Relaxed structures: HfTiN2

In HfTiN2, every Hf atom was replaced by Nb or Mo. Each began in the structure of HfTiN2, and the atoms and the lattice relaxed within its symmetry.

HfTiN2 (P4/mmm), relaxed in rev-vdW-DF2 (CP2K):
{"group": "P4/mmm", "cell": {"a": 3.112, "c": 4.39}, "sites": [["Hf", "1a", 0, 0, 0], ["N", "1b", 0, 0, 0.5], ["N", "1c", 0.5, 0.5, 0], ["Ti", "1d", 0.5, 0.5, 0.5]]}

NbTiN2 (P4/mmm), unstable to distortion according to a learned potential, relaxed in PBEsol (VASP):
{"group": "P4/mmm", "cell": {"a": 3.048, "c": 4.285}, "sites": [["N", "1b", 0, 0, 0.5], ["N", "1c", 0.5, 0.5, 0], ["Nb", "1a", 0, 0, 0], ["Ti", "1d", 0.5, 0.5, 0.5]]}

NbTiN2 (P4/mmm), unstable to distortion according to a learned potential, relaxed in r2SCAN (VASP):
{"group": "P4/mmm", "cell": {"a": 3.088, "c": 4.339}, "sites": [["N", "1b", 0, 0, 0.5], ["N", "1c", 0.5, 0.5, 0], ["Nb", "1a", 0, 0, 0], ["Ti", "1d", 0.5, 0.5, 0.5]]}

NbTiN2 (P4/mmm), unstable to distortion according to a learned potential, relaxed in rev-vdW-DF2 (CP2K):
{"group": "P4/mmm", "cell": {"a": 3.076, "c": 4.329}, "sites": [["N", "1b", 0, 0, 0.5], ["N", "1c", 0.5, 0.5, 0], ["Nb", "1a", 0, 0, 0], ["Ti", "1d", 0.5, 0.5, 0.5]]}

MoTiN2 (P4/mmm), unstable to distortion according to a learned potential, relaxed in PBEsol (VASP):
{"group": "P4/mmm", "cell": {"a": 3.001, "c": 4.261}, "sites": [["Mo", "1a", 0, 0, 0], ["N", "1b", 0, 0, 0.5], ["N", "1c", 0.5, 0.5, 0], ["Ti", "1d", 0.5, 0.5, 0.5]]}

MoTiN2 (P4/mmm), unstable to distortion according to a learned potential, relaxed in rev-vdW-DF2 (CP2K):
{"group": "P4/mmm", "cell": {"a": 3.029, "c": 4.299}, "sites": [["Mo", "1a", 0, 0, 0], ["N", "1b", 0, 0, 0.5], ["N", "1c", 0.5, 0.5, 0], ["Ti", "1d", 0.5, 0.5, 0.5]]}

NbTiN2 (P4/mmm), held on the lattice of HfTiN2, relaxed in PBEsol (VASP):
{"group": "P4/mmm", "cell": {"a": 3.094, "c": 4.365}, "sites": [["N", "1b", 0, 0, 0.5], ["N", "1c", 0.5, 0.5, 0], ["Nb", "1a", 0, 0, 0], ["Ti", "1d", 0.5, 0.5, 0.5]]}

NbTiN2 (P4/mmm), held on the lattice of HfTiN2, relaxed in LDA (Quantum ESPRESSO):
{"group": "P4/mmm", "cell": {"a": 3.074, "c": 4.337}, "sites": [["N", "1b", 0, 0, 0.5], ["N", "1c", 0.5, 0.5, 0], ["Nb", "1a", 0, 0, 0], ["Ti", "1d", 0.5, 0.5, 0.5]]}

NbTiN2 (P4/mmm), held on the lattice of HfTiN2, relaxed in r2SCAN (VASP):
{"group": "P4/mmm", "cell": {"a": 3.112, "c": 4.392}, "sites": [["N", "1b", 0, 0, 0.5], ["N", "1c", 0.5, 0.5, 0], ["Nb", "1a", 0, 0, 0], ["Ti", "1d", 0.5, 0.5, 0.5]]}

NbTiN2 (P4/mmm), held on the lattice of HfTiN2, relaxed in rev-vdW-DF2 (CP2K):
{"group": "P4/mmm", "cell": {"a": 3.112, "c": 4.39}, "sites": [["N", "1b", 0, 0, 0.5], ["N", "1c", 0.5, 0.5, 0], ["Nb", "1a", 0, 0, 0], ["Ti", "1d", 0.5, 0.5, 0.5]]}
